Y4CdHg3 (Im-3m)

Y4CdHg3 was derived from YCd (Pm-3m) by replacing 75% of the Cd by Hg in an ordered pattern.

We optimised the atoms and lattice with plane-wave PBEsol in VASP, keeping the symmetry.

Computing times, on virtual CPUs of a shared Intel Xeon server
Method | k-points | One run
PBEsol (VASP) | 7×7×7 | 2 min on 1 CPU
One run is the wall time to compute the 8-atom cell from scratch, at fixed geometry with those k-points, plus any analysis of its bands, orbitals and charges, which differs between methods.

The thermal expansion is from quasi-harmonic theory to first order, for the perfect crystal. Against 85 measured crystals, PBEsol's mean coefficient was typically 8% off in insulators and 12% in metals, mostly too low, and one time in ten a quarter off or more. The phonons were computed in supercells, with k-meshes of their own and a smearing of 0.3 eV. The heat capacity is that of harmonic phonons and any free electrons at the static lattice, with the work of expansion. Against 97 measured crystals, PBEsol's heat capacity was typically 1.5% off, and one time in ten 5% or more. The k-mesh alone can make changes of about 3% in the density of states, so its trend here is hardly resolved.

data_Y4CdHg3
_symmetry_space_group_name_H-M 'Im-3m'
_symmetry_Int_Tables_number 229
_cell_length_a 7.341
_cell_length_b 7.341
_cell_length_c 7.341
_cell_angle_alpha 90
_cell_angle_beta 90
_cell_angle_gamma 90
loop_
_atom_site_label
_atom_site_fract_x
_atom_site_fract_y
_atom_site_fract_z
Y1 0.25 0.25 0.25
Hg1 0 0 0.5
Cd1 0 0 0

Property | PBEsol
Formation energy (eV/atom) | −0.554
Volume per atom (Å³) | 24.73
Mean linear thermal expansion coefficient at 300 K (10⁻⁶/K) | 13.4
Heat capacity at constant pressure at 300 K (J/(K·mol of atoms)) | 25.7

It has no band gap in PBEsol, and the states at the Fermi level are mainly Y d.

At 0 K, PBEsol finds no imaginary vibration at the zone centre.